Relaxed structures: Ba2Pt5Au5

In Ba2Pt5Au5, one Ba atom in 4 (next to 6 Au and 12 Pt) was replaced by Ca or Sr. All runs used one cell of 24 atoms, in which the atoms and the lattice relaxed.

Ca substituting for Ba (next to 6 Au and 12 Pt) in Ba2Pt5Au5 (Pmmm), 1 in 4, relaxed in r2SCAN:
{"group": "Fmmm", "cell": {"a": 9.004, "b": 11.123, "c": 19.459}, "sites": [["Au", "8d", 0.25, 0, 0.25], ["Au", "8i", 0, 0, 0.1632], ["Au", "8i", 0, 0, 0.3443], ["Au", "16m", 0, 0.2423, 0.4185], ["Ba", "4a", 0, 0, 0], ["Ba", "8c", 0, 0.25, 0.25], ["Ca", "4b", 0, 0, 0.5], ["Pt", "8e", 0.25, 0.25, 0], ["Pt", "32p", 0.2473, 0.1243, 0.1218]]}

Ca substituting for Ba (next to 6 Au and 12 Pt) in Ba2Pt5Au5 (Pmmm), 1 in 4, relaxed in PBEsol:
{"group": "Fmmm", "cell": {"a": 8.937, "b": 11.017, "c": 19.272}, "sites": [["Au", "8d", 0.25, 0, 0.25], ["Au", "8i", 0, 0, 0.1634], ["Au", "8i", 0, 0, 0.3433], ["Au", "16m", 0, 0.2429, 0.4183], ["Ba", "4a", 0, 0, 0], ["Ba", "8c", 0, 0.25, 0.25], ["Ca", "4b", 0, 0, 0.5], ["Pt", "8e", 0.25, 0.25, 0], ["Pt", "32p", 0.2474, 0.1243, 0.122]]}

Ca substituting for Ba (next to 6 Au and 12 Pt) in Ba2Pt5Au5 (Pmmm), 1 in 4, relaxed in HSE06:
{"group": "Fmmm", "cell": {"a": 9.021, "b": 11.131, "c": 19.43}, "sites": [["Au", "8d", 0.25, 0, 0.25], ["Au", "8i", 0, 0, 0.1631], ["Au", "8i", 0, 0, 0.3438], ["Au", "16m", 0, 0.2428, 0.4185], ["Ba", "4a", 0, 0, 0], ["Ba", "8c", 0, 0.25, 0.25], ["Ca", "4b", 0, 0, 0.5], ["Pt", "8e", 0.25, 0.25, 0], ["Pt", "32p", 0.2475, 0.1246, 0.1221]]}

Sr substituting for Ba (next to 6 Au and 12 Pt) in Ba2Pt5Au5 (Pmmm), 1 in 4, relaxed in r2SCAN:
{"group": "Fmmm", "cell": {"a": 8.977, "b": 11.177, "c": 19.552}, "sites": [["Au", "8d", 0.25, 0, 0.25], ["Au", "8i", 0, 0, 0.1629], ["Au", "8i", 0, 0, 0.3405], ["Au", "16m", 0, 0.2464, 0.4173], ["Ba", "4a", 0, 0, 0], ["Ba", "8c", 0, 0.25, 0.25], ["Pt", "8e", 0.25, 0.25, 0], ["Pt", "32p", 0.2489, 0.1244, 0.1222], ["Sr", "4b", 0, 0, 0.5]]}

Sr substituting for Ba (next to 6 Au and 12 Pt) in Ba2Pt5Au5 (Pmmm), 1 in 4, relaxed in PBEsol:
{"group": "Fmmm", "cell": {"a": 8.916, "b": 11.063, "c": 19.355}, "sites": [["Au", "8d", 0.25, 0, 0.25], ["Au", "8i", 0, 0, 0.163], ["Au", "8i", 0, 0, 0.34], ["Au", "16m", 0, 0.2467, 0.4172], ["Ba", "4a", 0, 0, 0], ["Ba", "8c", 0, 0.25, 0.25], ["Pt", "8e", 0.25, 0.25, 0], ["Pt", "32p", 0.2489, 0.1244, 0.1223], ["Sr", "4b", 0, 0, 0.5]]}

Sr substituting for Ba (next to 6 Au and 12 Pt) in Ba2Pt5Au5 (Pmmm), 1 in 4, relaxed in HSE06:
{"group": "Fmmm", "cell": {"a": 8.999, "b": 11.185, "c": 19.513}, "sites": [["Au", "8d", 0.25, 0, 0.25], ["Au", "8i", 0, 0, 0.1628], ["Au", "8i", 0, 0, 0.3403], ["Au", "16m", 0, 0.2466, 0.4174], ["Ba", "4a", 0, 0, 0], ["Ba", "8c", 0, 0.25, 0.25], ["Pt", "8e", 0.25, 0.25, 0], ["Pt", "32p", 0.2489, 0.1247, 0.1225], ["Sr", "4b", 0, 0, 0.5]]}
